Relaxed structures: CaV2O6

In CaV2O6, one V atom in 6 was replaced by Sn or Ta. All runs used one cell of 27 atoms, in which the atoms and the lattice relaxed.

Sn substituting for V in CaV2O6 (C2/m), 1 in 6, spin-polarized, relaxed in r2SCAN (doubtful):
27
Lattice="-1.7431 0 7.0284 5.0758 5.5237 0.0058 -5.0758 5.5237 -0.0058" pbc="T T T"
Ca 0.035 3.706 0.041
Ca 0.035 7.342 0.041
Ca 4.97 5.524 0.108
O 1.209 1.806 0.888
O 1.324 5.524 0.869
O 1.209 9.242 0.888
O -1.388 3.577 1.909
O -1.388 7.471 1.909
O 3.736 5.524 2.031
V -2.962 3.644 2.288
V 2.134 5.524 2.328
V -2.962 7.404 2.288
O 1.792 3.705 2.757
O -3.134 5.524 2.775
O 1.792 7.342 2.757
O -3.653 3.596 4.154
O 1.455 5.524 4.187
O -3.653 7.452 4.154
V 1.219 3.72 4.694
Sn -3.801 5.524 4.724
V 1.219 7.327 4.694
O -5.792 5.524 5.058
O -0.332 3.723 5.17
O -0.332 7.325 5.17
O -2.879 1.837 6.056
O -2.879 9.211 6.056
O -2.816 5.524 6.351

Sn substituting for V in CaV2O6 (C2/m), 1 in 6, spin-polarized, relaxed in PBEsol:
27
Lattice="-1.6706 0 7.0531 5.2237 5.5027 0.0949 -5.2237 5.5027 -0.0949" pbc="T T T"
Ca 0.017 3.698 0.021
Ca 0.017 7.307 0.021
Ca 5.18 5.503 0.174
O 1.149 1.823 0.97
O 1.181 5.503 0.978
O 1.149 9.182 0.97
O -1.542 3.594 1.767
O -1.542 7.411 1.767
O 3.705 5.503 1.903
V -3.095 3.636 2.235
V -3.095 7.37 2.235
V 2.139 5.503 2.348
O -3.293 5.503 2.726
O 1.855 3.69 2.819
O 1.855 7.316 2.819
O -3.597 3.572 4.154
O -3.597 7.433 4.154
O 1.672 5.503 4.266
Sn -3.842 5.503 4.736
V 1.459 3.712 4.79
V 1.459 7.293 4.79
O -5.805 5.503 5.042
O -0.059 3.721 5.368
O -0.059 7.285 5.368
O -2.708 1.822 6.012
O -2.708 9.183 6.012
O -2.718 5.503 6.284

Sn substituting for V in CaV2O6 (C2/m), 1 in 6, spin-polarized, relaxed in HSE06:
27
Lattice="-1.6386 0 7.0378 5.3914 5.5179 0.1596 -5.3914 5.5179 -0.1596" pbc="T T T"
Ca 0.03 3.699 0.026
Ca 0.03 7.336 0.026
Ca 5.286 5.518 0.239
O 1.102 1.81 1.061
O 1.124 5.518 1.084
O 1.102 9.226 1.061
O -1.726 3.566 1.629
O -1.726 7.47 1.629
O 3.677 5.518 1.856
V -3.229 3.632 2.178
V -3.229 7.404 2.178
V 2.154 5.518 2.378
O -3.338 5.518 2.672
O 1.895 3.702 2.853
O 1.895 7.334 2.853
O -3.619 3.594 4.115
O -3.619 7.442 4.115
O 1.816 5.518 4.315
Sn -3.718 5.518 4.679
V 1.61 3.714 4.831
V 1.61 7.322 4.831
O -5.7 5.518 5.07
O 0.126 3.709 5.445
O 0.126 7.327 5.445
O -2.682 1.839 5.924
O -2.682 9.197 5.924
O -2.588 5.518 6.195

Ta substituting for V in CaV2O6 (C2/m), 1 in 6, relaxed in r2SCAN (doubtful):
27
Lattice="-1.7414 0 6.9912 5.0451 5.5028 0.0008 -5.0451 5.5028 -0.0008" pbc="T T T"
Ca 0.035 3.686 0.008
Ca 4.996 5.503 0.029
Ca 0.035 7.32 0.008
O 1.201 1.844 0.885
O 1.285 5.503 0.874
O 1.201 9.162 0.885
O -1.363 3.623 1.889
O -1.363 7.382 1.889
O 3.726 5.503 1.978
V -2.934 3.644 2.284
V 2.138 5.503 2.315
V -2.934 7.361 2.284
O -3.189 5.503 2.736
O 1.822 3.685 2.765
O 1.822 7.321 2.765
O -3.581 3.622 4.177
O 1.488 5.503 4.2
O -3.581 7.384 4.177
V 1.204 3.7 4.675
Ta -3.903 5.503 4.7
V 1.204 7.305 4.675
O -0.372 3.705 5.068
O -0.372 7.301 5.068
O -5.622 5.503 5.153
O -2.95 1.854 6.09
O -2.95 9.151 6.09
O -2.893 5.503 6.226

Ta substituting for V in CaV2O6 (C2/m), 1 in 6, relaxed in PBEsol:
27
Lattice="-1.5951 0 7.0601 5.3526 5.466 0.1829 -5.3526 5.466 -0.1829" pbc="T T T"
Ca 0.03 3.655 0.004
Ca 0.03 7.277 0.004
Ca 5.319 5.466 0.201
O 1.04 1.834 1.085
O 1.076 5.466 1.076
O 1.04 9.098 1.085
O -1.71 3.592 1.567
O -1.71 7.34 1.567
O 3.662 5.466 1.803
V -3.216 3.616 2.167
V -3.216 7.316 2.167
V 2.142 5.466 2.371
O -3.408 5.466 2.66
O 1.9 3.66 2.879
O 1.9 7.272 2.879
O -3.489 3.596 4.149
O -3.489 7.336 4.149
O 1.886 5.466 4.352
Ta -3.762 5.466 4.713
V 1.639 3.677 4.867
V 1.639 7.255 4.867
O -5.432 5.466 5.324
O 0.118 3.674 5.442
O 0.118 7.258 5.442
O -2.652 1.837 5.981
O -2.652 9.095 5.981
O -2.591 5.466 6.123
